Relaxed structures: MnPO4

In MnPO4, a fraction x of the P atoms was replaced by As. Every composition used one cell of 12 atoms with 2 of these sites, and the atoms and the lattice relaxed.

MnAsO4 (Cmcm), spin-polarized, unstable to distortion according to a learned potential, relaxed in PBE (VASP):
{"group": "Cmcm", "cell": {"a": 5.534, "b": 8.058, "c": 6.532}, "sites": [["As", "4c", 0, 0.3471, 0.75], ["Mn", "4a", 0, 0, 0], ["O", "8f", 0, 0.2321, 0.5298], ["O", "8g", 0.2448, 0.025, 0.25]]}
